Crystal record: In3BiAlSb3 (R3m)

The starting structure is that of InSb (F-43m), with 1/4 of the Sb replaced by Bi and 1/4 of the In replaced by Al in one ordered arrangement.

How was it computed?
The geometry is from PBE (VASP, 520 eV cutoff) under symmetry constraints. Values from the machine-learned potential PET-OMat-S follow a separate relaxation.

Computing times, on virtual CPUs of a shared server
Method | k-points | One run
PBE (VASP) | 9×9×9 | 3.1 min on 8 CPUs
r2SCAN+D3(BJ) (VASP) | 9×9×9 | 14 min on 6 CPUs
PET-OMat-S | n/a | under 1 s on 1 CPU
One run is the wall time to compute the 8-atom cell from scratch, at fixed geometry with those k-points, plus any analysis of its bands, orbitals and charges, which differs between methods.

What does the calculation predict?
Property | Method and value
Formation energy (eV/atom) | PBE gives −0.081, PET-OMat-S gives −0.064
Volume per atom (Å³) | PBE gives 35.70, PET-OMat-S gives 35.74
Bulk modulus (GPa) | PET-OMat-S gives 38

It has no band gap in PBE.

What is known of its stability?
At 0 K, PET-OMat-S finds a vibration that is very soft or unstable.

Where are the atoms?
The crystal is trigonal (R3m). Its primitive cell in POSCAR format:
In3BiAlSb3
1.0
-4.6516 0 0
2.3258 -4.0284 0
0 -2.6856 15.24
Al In Sb Bi
1 3 3 1
Direct
0.2494 0.4989 0.2517
0.9966 0.9933 0.0101
0.7517 0.5034 0.7448
0.5026 0.0052 0.4922
0.8144 0.6287 0.5569
0.5656 0.1313 0.3031
0.3085 0.617 0.0744
0.0611 0.1221 0.8168

Al has 4 Sb at 2.70 to 2.80 Å.